Crystal record: Co4NiAu (P4/mmm)

This crystal was derived from Pt4NiAu (P4/mmm) by replacing Pt by Co.

Our DFT code relaxed the cell in PBEsol, with our DFT code's soft PAW datasets, plane waves to 420 eV, Gaussian smearing of 0.1 eV. A copy was also relaxed with the hybrid HSE06 (our DFT code), the machine-learned potential MACE-MPA-0 and r2SCAN (our DFT code).

Computing times, on virtual CPUs of a shared AMD EPYC server
Method | k-points | One run
PBEsol (our DFT code) | 13×13×3 | 40 s on 1 CPU
r2SCAN (our DFT code) | 13×13×3 | 42 s on 1 CPU
r2SCAN-L (VASP) | 13×13×3 | not given
HSE06 (our DFT code) | 11×11×3 | 44 s on 8 CPUs
MACE-MPA-0 | n/a | under 1 s on 1 CPU
PBEsol+DMFT (w2dynamics) | 18×18×4 | not given
One run is the wall time to compute the 6-atom cell from scratch, at fixed geometry with those k-points, plus any analysis of its bands, orbitals and charges, which differs between methods. DMFT's k-points and times are for primitive cells, which can have fewer atoms, and one run covers its bands and all the iterations of its loop.

HSE06 tends to make a metal's bands too wide and its moments too large, so a GGA is often nearer to measurement. The density of states is a broadened average over interpolated bands, and can be 20% or more from the value at the Fermi level itself. The spins were started parallel, and another order may lie lower.

Tetragonal, P4/mmm (No. 123), with a = 2.582 Å, c = 10.460 Å
Ni 1a (0, 0, 0)
Co 2g (0, 0, 0.3053), 2h (1/2, 1/2, 0.1589)
Au 1d (1/2, 1/2, 1/2)

At 0 K, PBEsol finds no imaginary vibration at the zone centre, though HSE06 finds it unstable, with imaginary vibration at the zone centre (down to 98i cm⁻¹). In PBEsol it is unstable against its elements.

Property | Method and value
Formation energy (eV/atom) | PBEsol gives 0.126, HSE06 gives −0.057, MACE-MPA-0 gives 0.130, r2SCAN gives 0.114
Spin moment per atom (μB) | PBEsol gives 1.21, HSE06 gives 1.46, r2SCAN gives 1.39
Volume per atom (Å³) | PBEsol gives 11.63, HSE06 gives 12.78, MACE-MPA-0 gives 12.32, r2SCAN gives 12.04
Bulk modulus (GPa) | PBEsol gives 216, MACE-MPA-0 gives 182, r2SCAN gives 188
Density of states at E_F (states/eV per atom) | PBEsol gives 1.00, HSE06 gives 0.35, r2SCAN gives 0.82
Shear modulus (GPa) | PBEsol gives 91, MACE-MPA-0 gives 79, r2SCAN gives 77

It has no band gap in PBEsol, and the states at the Fermi level are mainly Co d. It has none in HSE06 either. Dynamical mean-field theory (PBEsol+DMFT in w2dynamics; U = 7.3 eV and J = 0.88 eV on Co d; U = 8.5 eV and J = 0.93 eV on Ni d) describes the paramagnet at 600 K. Such results depend on U and J. The paramagnet is a metal whose quasiparticles are damped, so its mass enhancement is rough. It has a mass enhancement of 2.8 and unscreened d moments of up to 1.0 μB.